Monoclinic Rb2Na2AuBr2Cl from first principles

This crystal was built from Rb4AuBr2Cl (P2/m) by replacing 50% of the Rb by K in an ordered pattern, then replacing K by Na.

Method
Structure relaxed by HSE06 in the program VASP. Also run on that structure: PBEsol+SOC (GPAW). Relaxed separately: r2SCAN (VASP).

Computing times, on virtual CPUs of a shared Intel Xeon server
Method | k-points | One run
HSE06 (VASP) | 2×4×2 | not given
r2SCAN (VASP) | 4×6×4 | not given
PBEsol+SOC (GPAW) | 4×6×4 | 4.5 min on 2 CPUs
rSCAN (GPAW) | 4×6×4 | 2.9 min on 8 CPUs
HSE06+BSE (VASP) | 3×5×3 | not given
One run is the wall time to compute the 8-atom cell from scratch, at fixed geometry with those k-points, plus any analysis of its bands, orbitals and charges, which differs between methods. Semilocal runs correct the energies, forces and stresses of HSE06 (VASP) for a coarse k-mesh, and a single run's time leaves them out. The time of a method with +BSE in its name includes its semilocal bands and screening, but not the run whose gap it borrows.

A machine-learned potential finds that this structure, once disturbed, distorts and gains at least 17 meV per atom. The formation energy's elemental references include the Br2 molecule. The HSE06 k-mesh is coarse, which can put its gap about 0.05 eV off.

Properties
Band gap (eV): HSE06 gives 2.94, r2SCAN gives 2.80, PBEsol+SOC gives 2.38
Formation energy (eV/atom): HSE06 gives −1.372, r2SCAN gives −1.496
Volume per atom (Å³): HSE06 gives 35.05, r2SCAN gives 33.97
Harmonic-mean electron mass (m_e): HSE06 gives 0.458, r2SCAN gives 0.479

In HSE06 the gap is indirect; the valence edge is mainly Au s; the conduction edge is mainly Au p and Na s. Local-orbital LDA in the program SIESTA disagrees on the volume per atom, giving 31.02 Å³. Excitons were added by the Bethe-Salpeter equation (HSE06+BSE, in VASP), on r2SCAN bands moved rigidly to the gap of HSE06. In tests, such excitons' binding energies lay 10 to 90% above those of published calculations. The ions are held still. In a polar crystal their screening weakens the real binding, at times severalfold if it is well under 1 eV. HSE06's gap is often 1 to 3 eV too narrow in a wide-gap crystal, and about 1 eV in a thin film, which puts the excitons too low by as much, and an index up to 15% too high. In HSE06+BSE, the lowest direct exciton's binding energy is 1.17 eV and the lowest bright exciton's energy is 1.84 eV. The binding energy counts from the smallest direct gap, and that exciton is bright.

Stability
At 0 K, the machine-learned potential PET-OMat-S finds it unstable, with imaginary vibration at the zone centre (down to 81i cm⁻¹).

Structure
The crystal is monoclinic (P2/m). Its primitive cell in POSCAR format:
Rb2Na2AuBr2Cl
1.0
8.0904 0 -0.071
0 4.5639 0
-2.768 0 7.6178
Cl Br Rb Na Au
1 2 2 2 1
Direct
0 0.5 0.5
0.5 0.5 0
0.5 0 0.5
0.2383 0 0.7375
0.7617 0 0.2625
0.2637 0.5 0.2514
0.7363 0.5 0.7486
0 0 0